Relaxed structures: Mn3Sn

The amount of Pb in Mn3Sn was varied, by putting it in place of one Sn atom in cells of 24 and 16 atoms. In each cell the atoms and the lattice relaxed.

Pb substituting for Sn in Mn3Sn (P63/mmc), 16.7% Pb, spin-polarized, relaxed in PBEsol (VASP):
{"group": "R32", "cell": {"a": 9.332, "c": 12.759}, "sites": [["Mn", "9d", 0, 0.8194, 0], ["Mn", "9e", 0, 0.515, 0.5], ["Mn", "18f", 0.0007, 0.8147, 0.6678], ["Mn", "18f", 0.0026, 0.518, 0.8329], ["Pb", "3b", 0, 0, 0.5], ["Sn", "6c", 0, 0, 0.1675], ["Sn", "9d", 0, 0.3338, 0]]}

Pb substituting for Sn in Mn3Sn (P63/mmc), 25% Pb, spin-polarized, relaxed in PBEsol (VASP):
{"group": "P-6m2", "cell": {"a": 5.398, "c": 8.51}, "sites": [["Mn", "3j", 0.1494, 0.2988, 0], ["Mn", "3k", 0.1512, 0.3024, 0.5], ["Mn", "6n", 0.2973, 0.1487, 0.2524], ["Pb", "1e", "2/3", "1/3", 0], ["Sn", "1f", "2/3", "1/3", 0.5], ["Sn", "2h", "1/3", "2/3", 0.2494]]}
